Relaxed structures: WMoO6

In WMoO6, every W atom was replaced by Cr or Te. Each began in the structure of WMoO6, and the atoms and the lattice relaxed within its symmetry.

CrMoO6 (P4mm), held on the lattice of WMoO6, relaxed in PBE (doubtful):
{"group": "P4mm", "cell": {"a": 5.313, "c": 4.107}, "sites": [["Cr", "1a", 0, 0, 0.0822], ["Mo", "1b", 0.5, 0.5, 0.9351], ["O", "1a", 0, 0, 0.4633], ["O", "1b", 0.5, 0.5, 0.5172], ["O", "4d", 0.2432, 0.2432, 0.0005]]}
